Computed properties of Sc2Ta2Al3GaSi4 (C2)

Sc2Ta2Al3GaSi4 was built from ScTaGa2Si2 (C2; itself made from TiSi2 by substitution) by replacing 75% of the Ga by Al in an ordered pattern.

How was it computed?
We optimised the atoms and lattice with plane-wave PBE in GPAW, keeping the symmetry. For comparison we relaxed it with the machine-learned potential PET-OMAD-S.

Computing times, on virtual CPUs of a shared server
Method | k-points | One run
PBE (GPAW) | 6×5×5 | 5.2 min on 2 CPUs
PET-OMAD-S | n/a | under 1 s on 1 CPU
One run is the wall time to compute the 12-atom cell from scratch, at fixed geometry with those k-points, plus any analysis of its bands, orbitals and charges, which differs between methods.

The density of states is a broadened average over interpolated bands, and can be 20% or more from the value at the Fermi level itself. The k-mesh alone can make changes of about 3% in the density of states, so its trend here is hardly resolved.

What does the calculation predict?
Method | Formation energy (eV/atom) | Volume per atom (Å³) | Bulk modulus (GPa) | Density of states within 0.4 eV of E_F (states/eV per atom)
PBE | −0.283 | 16.61 | n/a | 0.65
PET-OMAD-S | −0.357 | 15.99 | 122 | n/a

It has no band gap in PBE, and the states at the Fermi level are mainly Ta d and Sc d.

What is known of its stability?
At 0 K, PET-OMAD-S finds no imaginary vibration in a supercell of 24 atoms.

Where are the atoms?
Monoclinic, C2 (No. 5), with a = 9.113 Å, b = 8.619 Å, c = 5.076 Å, β = 91.3°
Si 2b (0, 0.337, 1/2), 2a (0, 0.830, 0), 4c (0.252, 0.083, 0.744)
Sc 4c (0.248, 0.255, 0.247)
Al 2b (0, 0.661, 1/2), 4c (0.251, 0.416, 0.749)
Ga 2a (0, 0.159, 0)
Ta 2b (0, 0.004, 1/2), 2a (0, 0.502, 0)